Relaxed structures from a DFT study of S on Te's site in Te (P3121)

They can include metastable forms and reference structures, such as a clean host or a free molecule. Learned potentials proposed many of the starting structures, and made any amorphous part.

A periodic cell (STe53), relaxed in r2SCAN+rVV10:
54
Lattice="-13.4167 0 0 -6.7084 -11.6192 0 -6.7084 3.8731 11.8911" pbc="T T T"
Te -14.011 -8.822 0.018
Te -9.537 -8.804 0.005
Te -18.466 -8.749 0.006
Te -11.77 -4.951 0.02
Te -16.223 -4.9 0.019
Te -14.015 -0.987 0.149
Te -9.576 -1.036 0.054
Te -16.685 -7.709 1.982
Te -12.23 -7.743 2.001
Te -7.738 -7.731 1.97
Te -14.445 -3.859 2.008
Te -9.98 -3.881 2
Te -5.528 -3.848 1.982
S -12.644 0.022 1.991
Te -7.739 0.013 1.995
Te -3.309 0.007 1.986
Te -14.004 0.986 3.802
Te -18.454 -6.686 3.934
Te -9.488 -6.725 3.937
Te -16.227 -2.835 3.945
Te -7.283 -2.813 3.941
Te -9.524 1.03 3.91
Te -13.98 -6.713 3.958
Te -11.731 -2.872 3.953
Te -5.047 1.054 3.958
Te -22.904 -8.827 5.942
Te -18.48 -8.798 5.929
Te -14.049 -1.081 5.919
Te -14.017 -8.813 5.974
Te -11.777 -4.952 5.957
Te -20.725 -4.924 5.954
Te -16.26 -4.944 5.953
Te -18.481 -1.055 5.956
Te -9.501 -1.019 5.957
Te -21.133 -7.744 7.936
Te -16.706 -7.743 7.927
Te -18.947 -3.861 7.936
Te -14.483 -3.861 7.933
Te -9.975 -3.858 7.94
Te -16.698 0.013 7.944
Te -12.264 0.003 7.91
Te -7.716 0.025 7.948
Te -12.251 -7.713 7.965
Te -22.896 -6.74 9.904
Te -18.454 -6.711 9.891
Te -14.022 -6.662 9.922
Te -20.697 -2.837 9.896
Te -16.23 -2.823 9.892
Te -11.749 -2.804 9.885
Te -18.439 1.035 9.913
Te -14.008 1.062 9.883
Te -9.466 1.083 9.912
Te -14.014 -1.041 11.89
Te -11.791 2.797 11.883

A periodic cell (STe53, charge -2), relaxed in r2SCAN+rVV10:
54
Lattice="-13.4167 0 0 -6.7084 -11.6192 0 -6.7084 3.8731 11.8911" pbc="T T T"
Te -18.547 -8.923 0.021
Te -9.562 -8.895 0.022
Te -14.004 -8.815 0.005
Te -11.82 -4.877 0.01
Te -9.582 -1.056 0.02
Te -16.696 -7.722 1.962
Te -12.193 -7.704 1.988
Te -7.737 -7.717 1.972
Te -5.518 -3.85 1.982
Te -14.462 -3.788 1.958
Te -10.002 -3.798 2.012
Te -7.588 0.023 2.004
Te -2.991 -0.025 2.007
S -12.212 0.199 2.38
Te -18.458 -6.734 3.918
Te -13.963 -6.694 3.923
Te -9.504 -6.733 3.93
Te -16.249 -2.786 3.906
Te -7.284 -2.807 3.938
Te -11.774 -2.732 3.94
Te -13.821 0.997 3.875
Te -4.885 0.999 3.909
Te -9.33 1.081 3.925
Te -22.933 -8.851 5.929
Te -18.478 -8.848 5.916
Te -14.004 -8.845 5.914
Te -16.279 -4.893 5.924
Te -11.81 -4.867 5.91
Te -7.324 -4.892 5.943
Te -9.518 -1.001 5.938
Te -18.463 -1.012 5.965
Te -14.032 -1.031 5.955
Te -16.654 -7.784 7.942
Te -21.125 -7.749 7.929
Te -12.235 -7.724 7.936
Te -14.494 -3.867 7.942
Te -18.911 -3.839 7.947
Te -10.006 -3.842 7.935
Te -12.205 -0.007 8.023
Te -7.739 0.041 7.973
Te -16.643 0.069 8.011
Te -22.874 -6.769 9.903
Te -18.416 -6.807 9.909
Te -14.016 -6.822 9.944
Te -11.841 -2.952 9.92
Te -16.276 -2.888 9.89
Te -20.707 -2.833 9.885
Te -14.103 1.036 9.928
Te -9.687 0.981 9.894
Te -18.535 1.114 9.928
Te -14.113 -1.086 11.882
Te -9.655 -1.105 11.856
Te -20.786 2.67 11.858
Te -11.798 2.698 11.852

A periodic cell (STe53, charge -1, net moment 1 μB), relaxed in r2SCAN+rVV10:
54
Lattice="-13.4167 0 0 -6.7084 -11.6192 0 -6.7084 3.8731 11.8911" pbc="T T T"
Te -14.016 -8.858 0.025
Te -9.559 -8.868 0.044
Te -11.773 -4.983 0.035
Te -7.325 -4.982 0.029
Te -16.209 -4.881 0.008
Te -5.094 -1.142 0.027
Te -9.571 -1.077 0.072
Te -14.012 -0.95 0.128
Te -16.691 -7.695 1.976
Te -12.246 -7.734 1.999
Te -7.724 -7.71 1.967
Te -9.984 -3.874 2.003
Te -14.448 -3.83 2.002
Te -5.514 -3.849 1.98
Te -7.729 0.009 1.997
Te -3.292 0.014 1.987
S -12.646 0.073 1.965
Te -14.028 1.039 3.762
Te -18.458 -6.662 3.917
Te -9.473 -6.704 3.936
Te -16.235 -2.791 3.915
Te -7.262 -2.8 3.941
Te -9.509 1.014 3.929
Te -13.999 -6.7 3.963
Te -11.732 -2.858 3.962
Te -5.026 1.07 3.959
Te -18.519 -8.869 5.946
Te -22.872 -8.813 5.946
Te -14.105 -1.129 5.918
Te -14.027 -8.842 5.983
Te -16.308 -5.014 5.961
Te -11.783 -4.976 5.97
Te -20.694 -4.917 5.962
Te -9.486 -1.059 5.977
Te -18.446 -1.043 5.962
Te -21.099 -7.734 7.945
Te -16.747 -7.749 7.909
Te -18.916 -3.851 7.947
Te -14.529 -3.865 7.907
Te -9.969 -3.854 7.944
Te -12.306 0.001 7.89
Te -7.689 0.034 7.949
Te -12.259 -7.687 7.959
Te -16.655 0.023 7.952
Te -22.871 -6.733 9.899
Te -18.46 -6.72 9.907
Te -14.044 -6.618 9.9
Te -20.685 -2.814 9.882
Te -16.237 -2.835 9.901
Te -11.746 -2.773 9.87
Te -18.413 1.044 9.906
Te -14.014 1.053 9.895
Te -9.458 1.107 9.886
Te -11.754 -4.853 11.884

A periodic cell (STe53, charge -1, net moment 1 μB), relaxed in r2SCAN+rVV10:
54
Lattice="-13.4167 0 0 -6.7084 -11.6192 0 -6.7084 3.8731 11.8911" pbc="T T T"
Te -18.526 -8.852 0.025
Te -14.023 -8.814 0.013
Te -9.562 -8.833 0.019
Te -11.804 -4.9 0.016
Te -7.352 -4.937 0.018
Te -2.88 -4.943 0.007
Te -5.06 -1.101 0.001
Te -9.593 -1.035 0.047
Te -16.716 -7.735 1.98
Te -12.226 -7.724 1.993
Te -7.76 -7.726 1.983
Te -5.536 -3.855 2.004
Te -14.478 -3.83 1.987
Te -10.02 -3.831 2.011
Te -7.701 0.017 2.002
Te -3.155 -0.004 2
S -12.429 0.093 2.223
Te -18.472 -6.73 3.939
Te -13.991 -6.709 3.94
Te -9.515 -6.72 3.942
Te -16.246 -2.809 3.941
Te -13.878 0.98 3.865
Te -4.969 1.022 3.936
Te -9.45 1.052 3.929
Te -11.784 -2.781 3.951
Te -7.294 -2.818 3.961
Te -22.944 -8.833 5.945
Te -18.495 -8.847 5.933
Te -14.032 -8.836 5.934
Te -11.812 -4.894 5.929
Te -16.276 -4.914 5.954
Te -7.328 -4.918 5.961
Te -18.476 -1.029 5.977
Te -14.027 -1.035 5.963
Te -9.533 -1.017 5.951
Te -21.159 -7.752 7.936
Te -16.69 -7.77 7.936
Te -12.253 -7.739 7.928
Te -18.943 -3.855 7.95
Te -14.5 -3.861 7.948
Te -10.013 -3.849 7.939
Te -16.672 0.044 7.981
Te -12.213 0.003 8.001
Te -7.746 0.024 7.954
Te -18.44 -6.761 9.903
Te -14.021 -6.778 9.926
Te -22.913 -6.749 9.903
Te -11.801 -2.886 9.919
Te -20.711 -2.834 9.898
Te -16.257 -2.846 9.897
Te -9.589 1.021 9.892
Te -18.496 1.087 9.912
Te -14.039 1.053 9.931
Te -7.344 2.76 11.88

A periodic cell (STe53, charge -2), relaxed in r2SCAN+rVV10:
54
Lattice="-13.4167 0 0 -6.7084 -11.6192 0 -6.7084 3.8731 11.8911" pbc="T T T"
Te -9.58 -8.88 0.037
Te -14.032 -8.819 0.029
Te -7.419 -4.953 0.001
Te -11.842 -4.894 0.029
Te -9.588 -1.068 0.043
Te -18.59 -8.951 0.082
Te -16.714 -7.715 1.989
Te -12.22 -7.717 2.009
Te -7.761 -7.689 1.986
Te -14.48 -3.78 1.972
Te -10.008 -3.838 2.033
Te -5.529 -3.847 1.994
Te -7.6 0.012 2.021
Te -3.004 -0.013 2.02
S -12.249 0.375 2.309
Te -18.472 -6.713 3.936
Te -16.257 -2.77 3.916
Te -9.355 1.047 3.949
Te -4.897 1.003 3.93
Te -13.853 1.085 3.854
Te -13.989 -6.721 3.953
Te -9.533 -6.717 3.953
Te -11.773 -2.807 3.968
Te -7.291 -2.808 3.956
Te -14.041 -8.883 5.932
Te -18.499 -8.826 5.93
Te -16.285 -4.869 5.942
Te -14.029 -0.978 5.942
Te -22.96 -8.838 5.953
Te -11.833 -4.93 5.959
Te -7.337 -4.89 5.962
Te -18.473 -1.015 5.984
Te -9.54 -1.038 5.96
Te -16.671 -7.773 7.961
Te -21.15 -7.74 7.951
Te -12.262 -7.735 7.955
Te -10.022 -3.87 7.975
Te -18.922 -3.839 7.968
Te -14.504 -3.842 7.96
Te -12.235 0.004 8.017
Te -7.765 0.029 7.985
Te -16.65 0.071 8.022
Te -22.906 -6.777 9.933
Te -18.432 -6.798 9.927
Te -16.296 -2.866 9.902
Te -20.73 -2.835 9.902
Te -14.113 1.045 9.933
Te -9.704 0.976 9.913
Te -18.544 1.099 9.946
Te -14.041 -6.825 9.968
Te -11.861 -2.976 9.955
Te -9.679 -1.111 11.866
Te -20.808 2.671 11.881
Te -11.81 2.7 11.871

A periodic cell (STe53, charge -2), relaxed in r2SCAN+rVV10:
54
Lattice="-13.4167 0 0 -6.7084 -11.6192 0 -6.7084 3.8731 11.8911" pbc="T T T"
Te -14.016 -8.796 0.011
Te -9.56 -8.827 0.006
Te -11.808 -4.892 0.009
Te -9.572 -1.046 0.033
Te -18.6 -8.971 0.106
Te -14.463 -3.78 1.942
Te -16.693 -7.684 1.977
Te -12.2 -7.704 1.999
Te -7.746 -7.651 1.964
Te -9.982 -3.839 2.019
Te -5.509 -3.828 1.972
Te -7.615 0.041 2.005
Te -3.016 0.007 1.985
S -12.255 0.498 2.223
Te -13.86 1.153 3.81
Te -18.461 -6.679 3.919
Te -13.971 -6.708 3.942
Te -9.526 -6.693 3.935
Te -16.228 -2.765 3.896
Te -7.271 -2.797 3.938
Te -4.891 1.018 3.914
Te -9.363 1.067 3.935
Te -11.749 -2.833 3.957
Te -14.039 -8.879 5.922
Te -22.954 -8.825 5.931
Te -18.488 -8.786 5.912
Te -7.326 -4.88 5.945
Te -16.255 -4.841 5.925
Te -9.533 -1.042 5.943
Te -13.995 -0.927 5.898
Te -11.82 -4.959 5.959
Te -18.454 -1.01 5.966
Te -21.148 -7.713 7.932
Te -16.654 -7.733 7.942
Te -12.25 -7.735 7.944
Te -18.9 -3.815 7.947
Te -14.452 -3.813 7.944
Te -10.008 -3.868 7.968
Te -12.21 0.03 7.984
Te -7.769 0.033 7.962
Te -16.624 0.079 7.987
Te -22.904 -6.754 9.923
Te -18.412 -6.755 9.905
Te -11.853 -2.989 9.944
Te -20.71 -2.816 9.885
Te -16.259 -2.822 9.868
Te -9.693 0.974 9.891
Te -18.512 1.101 9.925
Te -14.071 1.086 9.9
Te -14.024 -6.831 9.969
Te -9.686 -1.128 11.831
Te -14.094 -1.042 11.87
Te -20.797 2.638 11.863
Te -11.783 2.758 11.865

A periodic cell (STe116), relaxed in r2SCAN+rVV10:
117
Lattice="11.1806 11.6192 5.9455 -11.1806 11.6192 -5.9455 -6.7084 11.6192 11.8911" pbc="T T T"
S -10.379 11.616 -3.963
Te -5.065 8.795 -1.985
Te -7.346 12.646 -2.016
Te -9.537 16.536 -1.984
Te -5.055 16.533 -1.979
Te -5.057 6.73 -0.005
Te -0.598 6.732 0.002
Te -7.296 10.609 -0.022
Te -2.821 10.597 -0.006
Te -5.079 14.45 -0.018
Te -9.533 14.46 -0.02
Te -0.59 14.452 -0.008
Te -11.783 18.346 0.008
Te -7.308 18.335 -0.005
Te -2.806 18.339 0.005
Te -0.585 22.253 0.148
Te -1.038 3.888 1.96
Te 3.439 3.892 1.984
Te -3.282 7.756 1.982
Te 1.18 7.759 1.988
Te -5.519 11.623 1.974
Te -1.044 11.624 1.981
Te 3.434 11.623 1.981
Te -12.193 15.48 1.966
Te -7.763 15.484 1.972
Te -3.296 15.48 1.963
Te 1.186 15.482 1.979
Te -1.033 19.346 1.999
Te -14.466 19.373 1.988
Te -10.008 19.376 1.999
Te -5.525 19.356 1.977
Te 3.445 19.35 1.981
Te -3.314 23.236 1.975
Te -0.586 24.218 3.811
Te 1.659 20.395 3.945
Te -2.813 4.899 3.954
Te -5.066 8.784 3.966
Te -0.605 8.792 3.97
Te 3.87 8.781 3.963
Te -7.306 12.646 3.963
Te -2.827 12.655 3.969
Te 1.647 12.651 3.965
Te 6.113 12.654 3.964
Te -9.536 16.525 3.961
Te -5.073 16.51 3.957
Te -0.594 16.511 3.965
Te 3.888 16.522 3.952
Te -11.791 20.415 3.984
Te -7.298 20.387 3.969
Te -2.833 20.391 3.962
Te -5.078 24.275 3.968
Te 6.098 10.582 5.934
Te -9.544 14.455 5.938
Te -5.066 14.452 5.949
Te 3.88 14.467 5.944
Te 8.347 14.469 5.94
Te -11.765 18.33 5.944
Te -7.298 18.321 5.946
Te -2.826 18.331 5.947
Te 1.651 18.364 5.929
Te -9.529 22.204 5.948
Te -5.063 22.207 5.942
Te -0.6 22.208 5.887
Te -2.761 26.047 5.904
Te -7.298 26.085 5.944
Te -7.289 10.598 5.962
Te -2.832 10.598 5.957
Te 1.64 10.59 5.951
Te -0.584 14.462 5.953
Te -14.054 22.219 5.982
Te -1.048 11.62 7.943
Te 3.427 11.615 7.93
Te -7.766 15.473 7.923
Te -3.284 15.485 7.928
Te 1.196 15.516 7.925
Te 5.662 15.496 7.926
Te -5.519 19.345 7.934
Te -9.99 19.367 7.926
Te -1.049 19.378 7.923
Te 3.434 19.376 7.924
Te -12.254 23.244 7.926
Te -7.749 23.238 7.927
Te -3.27 23.232 7.914
Te 1.185 23.225 7.886
Te -9.986 27.12 7.926
Te -5.507 27.105 7.92
Te -5.525 11.629 7.965
Te -2.83 12.636 9.936
Te 1.649 12.646 9.914
Te -9.539 16.53 9.901
Te -5.065 16.505 9.927
Te -0.587 16.536 9.914
Te 3.883 16.535 9.911
Te -7.3 20.405 9.907
Te -2.827 20.403 9.91
Te 1.654 20.414 9.908
Te -9.532 24.279 9.906
Te -5.05 24.269 9.902
Te -0.58 24.262 9.887
Te -7.282 28.139 9.904
Te -2.807 28.122 9.892
Te -5.059 32.01 9.927
Te -7.313 12.643 9.966
Te -5.05 14.469 11.911
Te -0.589 14.469 11.893
Te -2.81 18.349 11.903
Te 6.126 18.336 11.889
Te 1.665 18.365 11.904
Te -5.057 22.212 11.89
Te -0.579 22.213 11.885
Te -2.815 26.071 11.882
Te -5.048 29.935 11.894
Te -1.039 19.383 13.883
Te 3.463 19.376 13.883
Te 1.195 23.244 13.877
Te -1.036 27.103 13.867
Te 1.712 20.433 15.889

A periodic cell (STe53), relaxed in HSE06:
54
Lattice="-13.4167 0 0 -6.7084 -11.6192 0 -6.7084 3.8731 11.8911" pbc="T T T"
Te -13.996 -8.786 0.018
Te -9.523 -8.772 0.009
Te -18.444 -8.716 0.005
Te -16.209 -4.873 0.015
Te -11.751 -4.917 0.023
Te -9.526 -1.023 0.034
Te -14.005 -0.961 0.145
Te -16.714 -7.71 1.985
Te -12.261 -7.746 1.998
Te -7.775 -7.732 1.971
Te -14.486 -3.863 2.005
Te -10.007 -3.885 1.998
Te -5.56 -3.85 1.98
S -12.663 0.018 1.987
Te -7.78 0.011 1.993
Te -3.346 0.005 1.986
Te -13.998 0.959 3.807
Te -9.477 -6.751 3.943
Te -18.44 -6.712 3.937
Te -16.216 -2.861 3.948
Te -7.266 -2.845 3.946
Te -9.487 1.02 3.937
Te -13.964 -6.737 3.961
Te -11.717 -2.904 3.956
Te -5.036 1.02 3.961
Te -22.881 -8.804 5.936
Te -18.464 -8.764 5.932
Te -14.027 -1.038 5.912
Te -13.993 -8.772 5.979
Te -20.704 -4.894 5.954
Te -16.241 -4.907 5.955
Te -11.758 -4.912 5.958
Te -18.466 -1.025 5.961
Te -9.492 -0.991 5.956
Te -21.175 -7.746 7.933
Te -16.743 -7.743 7.922
Te -18.978 -3.864 7.935
Te -14.514 -3.863 7.929
Te -10.011 -3.862 7.936
Te -16.734 0.01 7.943
Te -12.292 0.006 7.902
Te -7.756 0.023 7.94
Te -12.278 -7.722 7.967
Te -22.892 -6.764 9.904
Te -18.447 -6.736 9.889
Te -14.001 -6.706 9.931
Te -20.684 -2.865 9.899
Te -16.217 -2.856 9.892
Te -11.736 -2.84 9.888
Te -18.43 1.004 9.915
Te -13.988 1.025 9.876
Te -9.451 1.053 9.911
Te -13.995 -1.015 11.889
Te -11.774 2.834 11.885

A periodic cell (STe53, charge -1, net moment 1 μB), relaxed in HSE06:
54
Lattice="-13.4167 0 0 -6.7084 -11.6192 0 -6.7084 3.8731 11.8911" pbc="T T T"
Te -13.989 -8.798 0.026
Te -7.297 -4.957 0.045
Te -16.202 -4.852 0.003
Te -11.743 -4.921 0.034
Te -5.067 -1.103 0.04
Te -9.517 -1.037 0.046
Te -9.531 -8.842 0.063
Te -14.002 -0.921 0.112
S -12.668 0.088 1.933
Te -16.73 -7.684 1.972
Te -12.268 -7.73 2
Te -7.756 -7.709 1.964
Te -10.009 -3.866 2.007
Te -5.539 -3.853 1.98
Te -14.503 -3.825 1.996
Te -7.77 0.016 1.995
Te -3.313 0.006 1.989
Te -14.022 1.002 3.76
Te -18.458 -6.698 3.918
Te -9.453 -6.741 3.944
Te -16.239 -2.822 3.92
Te -7.24 -2.847 3.948
Te -9.486 1.022 3.941
Te -13.984 -6.718 3.961
Te -11.732 -2.887 3.97
Te -5.004 1.024 3.963
Te -22.839 -8.8 5.939
Te -14.089 -1.103 5.945
Te -18.517 -8.839 5.952
Te -13.991 -8.769 5.976
Te -16.291 -4.98 5.977
Te -20.669 -4.889 5.964
Te -11.757 -4.912 5.96
Te -18.427 -1.014 5.97
Te -9.475 -0.998 5.959
Te -21.141 -7.748 7.94
Te -16.791 -7.749 7.9
Te -18.941 -3.866 7.945
Te -14.569 -3.869 7.908
Te -10.01 -3.857 7.933
Te -12.338 0.008 7.882
Te -7.744 0.032 7.939
Te -12.282 -7.703 7.957
Te -16.686 0.004 7.951
Te -22.874 -6.767 9.903
Te -18.451 -6.768 9.904
Te -14.019 -6.666 9.903
Te -20.668 -2.865 9.896
Te -16.224 -2.89 9.905
Te -11.738 -2.814 9.873
Te -18.408 1.001 9.914
Te -13.992 1.002 9.887
Te -9.451 1.075 9.892
Te -11.74 -4.82 11.878

A periodic cell (STe53, charge -2), relaxed in HSE06:
54
Lattice="-13.4167 0 0 -6.7084 -11.6192 0 -6.7084 3.8731 11.8911" pbc="T T T"
Te -18.531 -8.934 0.047
Te -9.533 -8.862 0.02
Te -13.979 -8.778 0
Te -7.353 -4.904 0.007
Te -11.789 -4.814 0.021
Te -9.504 -1.009 0.051
Te -14.527 -3.801 1.928
Te -16.761 -7.761 1.959
Te -12.252 -7.721 1.968
Te -7.81 -7.746 1.973
Te -5.571 -3.86 1.976
Te -10.067 -3.804 2.011
Te -7.6 0.005 1.981
Te -2.955 -0.042 1.999
S -12.177 0.241 2.459
Te -18.453 -6.786 3.924
Te -9.498 -6.758 3.947
Te -13.962 -6.734 3.923
Te -16.23 -2.822 3.905
Te -7.257 -2.84 3.946
Te -11.779 -2.739 3.939
Te -13.859 0.991 3.881
Te -4.822 0.97 3.895
Te -9.255 1.067 3.931
Te -22.925 -8.805 5.948
Te -18.479 -8.831 5.912
Te -13.946 -8.81 5.909
Te -16.25 -4.872 5.929
Te -11.784 -4.819 5.911
Te -14.03 -0.978 5.95
Te -9.473 -0.952 5.922
Te -7.286 -4.866 5.953
Te -18.421 -0.954 5.968
Te -21.173 -7.762 7.923
Te -16.697 -7.809 7.91
Te -12.261 -7.741 7.935
Te -18.974 -3.852 7.937
Te -14.559 -3.878 7.937
Te -10.073 -3.856 7.938
Te -12.284 -0.022 7.986
Te -7.832 0.033 7.977
Te -16.721 0.068 8.001
Te -18.398 -6.854 9.894
Te -14.008 -6.858 9.925
Te -22.865 -6.791 9.913
Te -11.821 -3.012 9.946
Te -20.691 -2.851 9.892
Te -16.258 -2.912 9.904
Te -14.068 1.007 9.915
Te -9.711 0.955 9.884
Te -18.529 1.133 9.95
Te -20.744 2.694 11.819
Te -9.628 -1.048 11.86
Te -11.712 2.754 11.862

A periodic cell (STe53), relaxed in DD-RSH-CAM:
54
Lattice="-13.4167 0 0 -6.7084 -11.6192 0 -6.7084 3.8731 11.8911" pbc="T T T"
Te -14.009 -8.807 0.018
Te -9.533 -8.794 0.007
Te -5.041 -8.731 0.001
Te -16.218 -4.891 0.017
Te -11.764 -4.936 0.022
Te -9.54 -1.041 0.031
Te -14.018 -0.976 0.149
Te -16.696 -7.713 1.984
Te -12.24 -7.746 1.999
Te -7.751 -7.731 1.97
Te -14.462 -3.862 2.007
Te -9.988 -3.881 2
Te -5.539 -3.847 1.98
S -12.662 0.022 1.988
Te -7.762 0.013 1.995
Te -3.324 0.006 1.986
Te -14.007 0.974 3.803
Te -18.449 -6.696 3.937
Te -9.483 -6.733 3.941
Te -16.222 -2.841 3.947
Te -7.276 -2.824 3.945
Te -9.492 1.037 3.938
Te -13.973 -6.72 3.96
Te -11.727 -2.891 3.959
Te -5.042 1.039 3.96
Te -22.89 -8.825 5.934
Te -18.476 -8.787 5.933
Te -14.041 -1.062 5.916
Te -14.007 -8.795 5.977
Te -20.717 -4.914 5.954
Te -16.254 -4.93 5.954
Te -11.771 -4.937 5.96
Te -18.477 -1.045 5.959
Te -9.504 -1.012 5.957
Te -21.151 -7.746 7.933
Te -16.721 -7.743 7.925
Te -18.957 -3.862 7.936
Te -14.496 -3.861 7.929
Te -9.988 -3.86 7.938
Te -16.71 0.012 7.942
Te -12.273 0.004 7.908
Te -7.734 0.026 7.941
Te -12.26 -7.716 7.963
Te -22.899 -6.746 9.903
Te -18.453 -6.718 9.89
Te -14.013 -6.681 9.926
Te -20.692 -2.846 9.898
Te -16.225 -2.835 9.892
Te -11.745 -2.818 9.884
Te -18.436 1.022 9.911
Te -13.998 1.047 9.879
Te -9.457 1.073 9.913
Te -14.008 -1.033 11.889
Te -11.785 2.812 11.884

A periodic cell (STe53, charge -1, net moment 1 μB), relaxed in DD-RSH-CAM:
54
Lattice="-13.4167 0 0 -6.7084 -11.6192 0 -6.7084 3.8731 11.8911" pbc="T T T"
Te -14.009 -8.835 0.027
Te -11.762 -4.956 0.034
Te -7.314 -4.978 0.037
Te -16.207 -4.872 0.006
Te -9.532 -1.072 0.043
Te -5.085 -1.129 0.033
Te -9.548 -8.864 0.051
Te -14.014 -0.938 0.125
Te -16.705 -7.693 1.976
Te -12.252 -7.732 1.998
Te -7.737 -7.715 1.966
Te -9.992 -3.866 2.004
Te -14.47 -3.83 2.001
Te -5.523 -3.85 1.98
Te -7.755 0.012 1.995
Te -3.301 0.01 1.987
S -12.671 0.081 1.952
Te -14.026 1.022 3.767
Te -18.458 -6.676 3.918
Te -9.463 -6.717 3.94
Te -16.236 -2.801 3.919
Te -7.254 -2.819 3.946
Te -9.485 1.033 3.949
Te -13.991 -6.705 3.963
Te -11.733 -2.88 3.973
Te -5.018 1.051 3.96
Te -22.852 -8.815 5.936
Te -14.098 -1.121 5.927
Te -18.52 -8.858 5.95
Te -14.009 -8.81 5.982
Te -16.302 -5 5.966
Te -11.774 -4.953 5.971
Te -20.683 -4.907 5.963
Te -18.441 -1.032 5.965
Te -9.489 -1.036 5.969
Te -21.118 -7.741 7.943
Te -16.763 -7.747 7.906
Te -18.925 -3.857 7.946
Te -14.546 -3.864 7.907
Te -9.982 -3.852 7.937
Te -16.668 0.015 7.949
Te -12.318 0.005 7.886
Te -7.715 0.037 7.941
Te -12.264 -7.692 7.955
Te -22.878 -6.739 9.897
Te -18.46 -6.739 9.907
Te -14.028 -6.639 9.902
Te -16.233 -2.856 9.904
Te -20.676 -2.832 9.888
Te -11.744 -2.789 9.868
Te -18.411 1.03 9.904
Te -14.004 1.029 9.891
Te -9.45 1.099 9.895
Te -11.75 -4.835 11.879

A periodic cell (STe53, charge -2), relaxed in DD-RSH-CAM:
54
Lattice="-13.4167 0 0 -6.7084 -11.6192 0 -6.7084 3.8731 11.8911" pbc="T T T"
Te -18.545 -8.923 0.037
Te -9.549 -8.886 0.021
Te -13.997 -8.802 0.004
Te -11.813 -4.848 0.02
Te -9.518 -1.051 0.016
Te -14.489 -3.795 1.943
Te -16.721 -7.741 1.964
Te -12.218 -7.713 1.976
Te -7.772 -7.73 1.972
Te -5.541 -3.851 1.976
Te -10.026 -3.798 2.009
Te -7.59 0.014 1.995
Te -2.978 -0.032 2.007
S -12.196 0.224 2.415
Te -18.459 -6.756 3.919
Te -13.961 -6.71 3.923
Te -9.502 -6.742 3.938
Te -16.238 -2.798 3.903
Te -7.269 -2.821 3.943
Te -11.772 -2.74 3.943
Te -13.836 0.997 3.876
Te -4.858 0.99 3.907
Te -9.298 1.077 3.935
Te -22.934 -8.83 5.938
Te -18.483 -8.839 5.914
Te -13.981 -8.833 5.909
Te -16.267 -4.884 5.926
Te -11.797 -4.853 5.914
Te -7.308 -4.884 5.947
Te -9.498 -0.981 5.937
Te -18.438 -0.987 5.966
Te -14.023 -1.006 5.954
Te -21.149 -7.756 7.929
Te -16.672 -7.797 7.928
Te -12.242 -7.737 7.936
Te -14.524 -3.868 7.938
Te -18.939 -3.838 7.935
Te -10.034 -3.85 7.936
Te -12.239 -0.003 8.008
Te -7.779 0.04 7.972
Te -16.672 0.071 8.006
Te -22.872 -6.771 9.911
Te -18.408 -6.83 9.905
Te -14.01 -6.837 9.935
Te -11.835 -2.978 9.928
Te -16.274 -2.899 9.895
Te -20.7 -2.837 9.888
Te -14.091 1.018 9.92
Te -9.7 0.974 9.892
Te -18.533 1.124 9.941
Te -7.362 2.68 11.84
Te -14.095 -1.066 11.889
Te -9.65 -1.083 11.858
Te -11.765 2.714 11.852
